Relaxed structures: Sc3InAlN5

Biaxial strain was applied to Sc3InAlN5 in the (0001) plane. Positive strain is tensile. The atoms and the rest of the lattice relaxed, so that the only stress is the imposed one.

Sc3InAlN5 (R3m), relaxed in r2SCAN (VASP):
{"group": "R3m", "cell": {"a": 3.154, "c": 38.559}, "sites": [["Al", "3a", 0, 0, 0.5988], ["In", "3a", 0, 0, 0.9978], ["N", "3a", 0, 0, 0.1006], ["N", "3a", 0, 0, 0.2939], ["N", "3a", 0, 0, 0.5018], ["N", "3a", 0, 0, 0.7002], ["N", "3a", 0, 0, 0.903], ["Sc", "3a", 0, 0, 0.2026], ["Sc", "3a", 0, 0, 0.4], ["Sc", "3a", 0, 0, 0.8013]]}

Sc3InAlN5 (R3m), +1% biaxial strain in the (0001) plane, relaxed in PBEsol (VASP):
{"group": "R3m", "cell": {"a": 3.17, "c": 38.155}, "sites": [["Al", "3a", 0, 0, 0.4013], ["In", "3a", 0, 0, 0.0019], ["N", "3a", 0, 0, 0.0975], ["N", "3a", 0, 0, 0.2993], ["N", "3a", 0, 0, 0.4984], ["N", "3a", 0, 0, 0.7061], ["N", "3a", 0, 0, 0.8994], ["Sc", "3a", 0, 0, 0.1987], ["Sc", "3a", 0, 0, 0.5998], ["Sc", "3a", 0, 0, 0.7976]]}

Sc3InAlN5 (R3m), +1% biaxial strain in the (0001) plane, relaxed in r2SCAN (VASP):
{"group": "R3m", "cell": {"a": 3.186, "c": 38.399}, "sites": [["Al", "3a", 0, 0, 0.4011], ["In", "3a", 0, 0, 0.0022], ["N", "3a", 0, 0, 0.0971], ["N", "3a", 0, 0, 0.2998], ["N", "3a", 0, 0, 0.4983], ["N", "3a", 0, 0, 0.7061], ["N", "3a", 0, 0, 0.8995], ["Sc", "3a", 0, 0, 0.1987], ["Sc", "3a", 0, 0, 0.6], ["Sc", "3a", 0, 0, 0.7974]]}

Sc3InAlN5 (R3m), +2% biaxial strain in the (0001) plane, relaxed in PBEsol (VASP):
{"group": "R3m", "cell": {"a": 3.202, "c": 37.981}, "sites": [["Al", "3a", 0, 0, 0.4013], ["In", "3a", 0, 0, 0.0019], ["N", "3a", 0, 0, 0.0976], ["N", "3a", 0, 0, 0.2993], ["N", "3a", 0, 0, 0.4984], ["N", "3a", 0, 0, 0.7061], ["N", "3a", 0, 0, 0.8994], ["Sc", "3a", 0, 0, 0.1987], ["Sc", "3a", 0, 0, 0.5998], ["Sc", "3a", 0, 0, 0.7976]]}

Sc3InAlN5 (R3m), +2% biaxial strain in the (0001) plane, relaxed in r2SCAN (VASP):
{"group": "R3m", "cell": {"a": 3.217, "c": 38.239}, "sites": [["Al", "3a", 0, 0, 0.4011], ["In", "3a", 0, 0, 0.0021], ["N", "3a", 0, 0, 0.0972], ["N", "3a", 0, 0, 0.2998], ["N", "3a", 0, 0, 0.4983], ["N", "3a", 0, 0, 0.706], ["N", "3a", 0, 0, 0.8995], ["Sc", "3a", 0, 0, 0.1987], ["Sc", "3a", 0, 0, 0.6], ["Sc", "3a", 0, 0, 0.7974]]}

Sc3InAlN5 (R3m), +3% biaxial strain in the (0001) plane, relaxed in PBEsol (VASP):
{"group": "R3m", "cell": {"a": 3.233, "c": 37.807}, "sites": [["Al", "3a", 0, 0, 0.5987], ["In", "3a", 0, 0, 0.9982], ["N", "3a", 0, 0, 0.1006], ["N", "3a", 0, 0, 0.2939], ["N", "3a", 0, 0, 0.5016], ["N", "3a", 0, 0, 0.7007], ["N", "3a", 0, 0, 0.9024], ["Sc", "3a", 0, 0, 0.2024], ["Sc", "3a", 0, 0, 0.4002], ["Sc", "3a", 0, 0, 0.8014]]}

Sc3InAlN5 (R3m), +3% biaxial strain in the (0001) plane, relaxed in r2SCAN (VASP):
{"group": "R3m", "cell": {"a": 3.249, "c": 38.08}, "sites": [["Al", "3a", 0, 0, 0.4011], ["In", "3a", 0, 0, 0.002], ["N", "3a", 0, 0, 0.0973], ["N", "3a", 0, 0, 0.2998], ["N", "3a", 0, 0, 0.4983], ["N", "3a", 0, 0, 0.706], ["N", "3a", 0, 0, 0.8996], ["Sc", "3a", 0, 0, 0.1987], ["Sc", "3a", 0, 0, 0.6], ["Sc", "3a", 0, 0, 0.7974]]}

Sc3InAlN5 (R3m), +3% biaxial strain in the (0001) plane, other dimensions held, relaxed in PBEsol (VASP):
{"group": "R3m", "cell": {"a": 3.233, "c": 38.328}, "sites": [["Al", "3a", 0, 0, 0.5987], ["In", "3a", 0, 0, 0.9982], ["N", "3a", 0, 0, 0.1006], ["N", "3a", 0, 0, 0.294], ["N", "3a", 0, 0, 0.5015], ["N", "3a", 0, 0, 0.7007], ["N", "3a", 0, 0, 0.9023], ["Sc", "3a", 0, 0, 0.2024], ["Sc", "3a", 0, 0, 0.4002], ["Sc", "3a", 0, 0, 0.8013]]}

Sc3InAlN5 (R3m), +3% biaxial strain in the (0001) plane, other dimensions held, relaxed in r2SCAN (VASP):
{"group": "R3m", "cell": {"a": 3.249, "c": 38.56}, "sites": [["Al", "3a", 0, 0, 0.4011], ["In", "3a", 0, 0, 0.002], ["N", "3a", 0, 0, 0.0973], ["N", "3a", 0, 0, 0.2997], ["N", "3a", 0, 0, 0.4983], ["N", "3a", 0, 0, 0.706], ["N", "3a", 0, 0, 0.8995], ["Sc", "3a", 0, 0, 0.1987], ["Sc", "3a", 0, 0, 0.6], ["Sc", "3a", 0, 0, 0.7974]]}
